Relaxed structures: AuVS2

Hydrostatic pressure was applied to AuVS2. The atoms and the lattice relaxed at each pressure.

AuVS2 (R-3m), unstable to distortion according to a learned potential, relaxed in r2SCAN (VASP):
{"group": "R-3m", "cell": {"a": 3.237, "c": 22.573}, "sites": [["Au", "3a", 0, 0, 0], ["S", "6c", 0, 0, 0.1036], ["V", "3b", 0, 0, 0.5]]}

AuVS2 (R-3m), unstable to distortion according to a learned potential, relaxed in revTPSS (VASP):
{"group": "R-3m", "cell": {"a": 3.152, "c": 22.95}, "sites": [["Au", "3a", 0, 0, 0], ["S", "6c", 0, 0, 0.1027], ["V", "3b", 0, 0, 0.5]]}

AuVS2 (R-3m), unstable to distortion according to a learned potential, relaxed in WC (SIESTA):
{"group": "R-3m", "cell": {"a": 3.14, "c": 23.026}, "sites": [["Au", "3a", 0, 0, 0], ["S", "6c", 0, 0, 0.1031], ["V", "3b", 0, 0, 0.5]]}

AuVS2 (R-3m), at 5 GPa, relaxed in r2SCAN (VASP):
{"group": "R-3m", "cell": {"a": 3.161, "c": 22.54}, "sites": [["Au", "3a", 0, 0, 0], ["S", "6c", 0, 0, 0.103], ["V", "3b", 0, 0, 0.5]]}

AuVS2 (R-3m), at 5 GPa, relaxed in PBEsol (VASP):
{"group": "R-3m", "cell": {"a": 3.073, "c": 22.694}, "sites": [["Au", "3a", 0, 0, 0], ["S", "6c", 0, 0, 0.1024], ["V", "3b", 0, 0, 0.5]]}

AuVS2 (R-3m), at 5 GPa, relaxed in WC (SIESTA):
{"group": "R-3m", "cell": {"a": 3.078, "c": 22.954}, "sites": [["Au", "3a", 0, 0, 0], ["S", "6c", 0, 0, 0.1026], ["V", "3b", 0, 0, 0.5]]}

AuVS2 (R-3m), at 10 GPa, relaxed in r2SCAN (VASP):
{"group": "R-3m", "cell": {"a": 3.101, "c": 22.498}, "sites": [["Au", "3a", 0, 0, 0], ["S", "6c", 0, 0, 0.1026], ["V", "3b", 0, 0, 0.5]]}

AuVS2 (R-3m), at 10 GPa, relaxed in PBEsol (VASP):
{"group": "R-3m", "cell": {"a": 3.021, "c": 22.639}, "sites": [["Au", "3a", 0, 0, 0], ["S", "6c", 0, 0, 0.102], ["V", "3b", 0, 0, 0.5]]}

AuVS2 (R-3m), at 10 GPa, relaxed in WC (SIESTA):
{"group": "R-3m", "cell": {"a": 3.028, "c": 22.883}, "sites": [["Au", "3a", 0, 0, 0], ["S", "6c", 0, 0, 0.1022], ["V", "3b", 0, 0, 0.5]]}

AuVS2 (R-3m), at 15 GPa, relaxed in r2SCAN (VASP):
{"group": "R-3m", "cell": {"a": 3.051, "c": 22.458}, "sites": [["Au", "3a", 0, 0, 0], ["S", "6c", 0, 0, 0.1022], ["V", "3b", 0, 0, 0.5]]}

AuVS2 (R-3m), at 15 GPa, relaxed in PBEsol (VASP):
{"group": "R-3m", "cell": {"a": 2.979, "c": 22.581}, "sites": [["Au", "3a", 0, 0, 0], ["S", "6c", 0, 0, 0.1016], ["V", "3b", 0, 0, 0.5]]}

AuVS2 (R-3m), at 15 GPa, relaxed in WC (SIESTA):
{"group": "R-3m", "cell": {"a": 2.988, "c": 22.803}, "sites": [["Au", "3a", 0, 0, 0], ["S", "6c", 0, 0, 0.1018], ["V", "3b", 0, 0, 0.5]]}

AuVS2 (R-3m), at 20 GPa, relaxed in r2SCAN (VASP):
{"group": "R-3m", "cell": {"a": 3.009, "c": 22.415}, "sites": [["Au", "3a", 0, 0, 0], ["S", "6c", 0, 0, 0.1019], ["V", "3b", 0, 0, 0.5]]}

AuVS2 (R-3m), at 20 GPa, relaxed in PBEsol (VASP):
{"group": "R-3m", "cell": {"a": 2.943, "c": 22.518}, "sites": [["Au", "3a", 0, 0, 0], ["S", "6c", 0, 0, 0.1013], ["V", "3b", 0, 0, 0.5]]}

AuVS2 (R-3m), at 20 GPa, relaxed in revTPSS (VASP):
{"group": "R-3m", "cell": {"a": 2.951, "c": 22.683}, "sites": [["Au", "3a", 0, 0, 0], ["S", "6c", 0, 0, 0.1011], ["V", "3b", 0, 0, 0.5]]}

AuVS2 (R-3m), at 20 GPa, relaxed in WC (SIESTA):
{"group": "R-3m", "cell": {"a": 2.953, "c": 22.727}, "sites": [["Au", "3a", 0, 0, 0], ["S", "6c", 0, 0, 0.1015], ["V", "3b", 0, 0, 0.5]]}
